Relaxed structures: Nb3VGa2C2

In Nb3VGa2C2, every Ga atom was replaced by Si or Zn. Each began in the structure of Nb3VGa2C2, and the atoms and the lattice relaxed within its symmetry.

Nb3VGa2C2 (P3m1), relaxed in TPSS (VASP):
{"group": "P3m1", "cell": {"a": 3.096, "c": 13.392}, "sites": [["C", "1c", "2/3", "1/3", 0.4215], ["C", "1c", "2/3", "1/3", 0.9046], ["Ga", "1a", 0, 0, 0.6788], ["Ga", "1b", "1/3", "2/3", 0.1643], ["Nb", "1a", 0, 0, 0.0009], ["Nb", "1a", 0, 0, 0.3272], ["Nb", "1b", "1/3", "2/3", 0.5158], ["V", "1b", "1/3", "2/3", 0.8297]]}

Nb3VSi2C2 (P3m1), relaxed in PBEsol (our DFT code):
{"group": "P3m1", "cell": {"a": 3.13, "c": 12.269}, "sites": [["C", "1c", "2/3", "1/3", 0.4217], ["C", "1c", "2/3", "1/3", 0.9053], ["Nb", "1a", 0, 0, 0.0055], ["Nb", "1a", 0, 0, 0.3228], ["Nb", "1b", "1/3", "2/3", 0.5208], ["Si", "1a", 0, 0, 0.6798], ["Si", "1b", "1/3", "2/3", 0.1643], ["V", "1b", "1/3", "2/3", 0.8225]]}

Nb3VSi2C2 (P3m1), relaxed in TPSS (VASP):
{"group": "P3m1", "cell": {"a": 3.165, "c": 12.292}, "sites": [["C", "1c", "2/3", "1/3", 0.4219], ["C", "1c", "2/3", "1/3", 0.9043], ["Nb", "1a", 0, 0, 0.0068], ["Nb", "1a", 0, 0, 0.3212], ["Nb", "1b", "1/3", "2/3", 0.5227], ["Si", "1a", 0, 0, 0.6804], ["Si", "1b", "1/3", "2/3", 0.1642], ["V", "1b", "1/3", "2/3", 0.8213]]}

Nb3VZn2C2 (P3m1), relaxed in PBEsol (our DFT code):
{"group": "P3m1", "cell": {"a": 3.071, "c": 13.344}, "sites": [["C", "1c", "2/3", "1/3", 0.421], ["C", "1c", "2/3", "1/3", 0.9064], ["Nb", "1a", 0, 0, 0.3303], ["Nb", "1a", 0, 0, 0.9992], ["Nb", "1b", "1/3", "2/3", 0.512], ["V", "1b", "1/3", "2/3", 0.8321], ["Zn", "1a", 0, 0, 0.6775], ["Zn", "1b", "1/3", "2/3", 0.1644]]}

Nb3VZn2C2 (P3m1), relaxed in TPSS (VASP):
{"group": "P3m1", "cell": {"a": 3.098, "c": 13.447}, "sites": [["C", "1c", "2/3", "1/3", 0.4211], ["C", "1c", "2/3", "1/3", 0.9052], ["Nb", "1a", 0, 0, 0.0002], ["Nb", "1a", 0, 0, 0.3294], ["Nb", "1b", "1/3", "2/3", 0.5133], ["V", "1b", "1/3", "2/3", 0.8314], ["Zn", "1a", 0, 0, 0.6778], ["Zn", "1b", "1/3", "2/3", 0.1644]]}

Nb3VSi2C2 (P3m1), held on the lattice of Nb3VGa2C2, relaxed in r2SCAN (our DFT code):
{"group": "P3m1", "cell": {"a": 3.089, "c": 13.363}, "sites": [["C", "1c", "2/3", "1/3", 0.4217], ["C", "1c", "2/3", "1/3", 0.9051], ["Nb", "1a", 0, 0, 0.0033], ["Nb", "1a", 0, 0, 0.3248], ["Nb", "1b", "1/3", "2/3", 0.5187], ["Si", "1a", 0, 0, 0.6794], ["Si", "1b", "1/3", "2/3", 0.1641], ["V", "1b", "1/3", "2/3", 0.8257]]}

Nb3VSi2C2 (P3m1), held on the lattice of Nb3VGa2C2, relaxed in PBEsol (our DFT code):
{"group": "P3m1", "cell": {"a": 3.07, "c": 13.285}, "sites": [["C", "1c", "2/3", "1/3", 0.4216], ["C", "1c", "2/3", "1/3", 0.9054], ["Nb", "1a", 0, 0, 0.0029], ["Nb", "1a", 0, 0, 0.3253], ["Nb", "1b", "1/3", "2/3", 0.518], ["Si", "1a", 0, 0, 0.6792], ["Si", "1b", "1/3", "2/3", 0.1642], ["V", "1b", "1/3", "2/3", 0.8262]]}

Nb3VSi2C2 (P3m1), held on the lattice of Nb3VGa2C2, relaxed in TPSS (VASP):
{"group": "P3m1", "cell": {"a": 3.096, "c": 13.391}, "sites": [["C", "1c", "2/3", "1/3", 0.4219], ["C", "1c", "2/3", "1/3", 0.9042], ["Nb", "1a", 0, 0, 0.004], ["Nb", "1a", 0, 0, 0.3237], ["Nb", "1b", "1/3", "2/3", 0.52], ["Si", "1a", 0, 0, 0.6799], ["Si", "1b", "1/3", "2/3", 0.164], ["V", "1b", "1/3", "2/3", 0.8251]]}
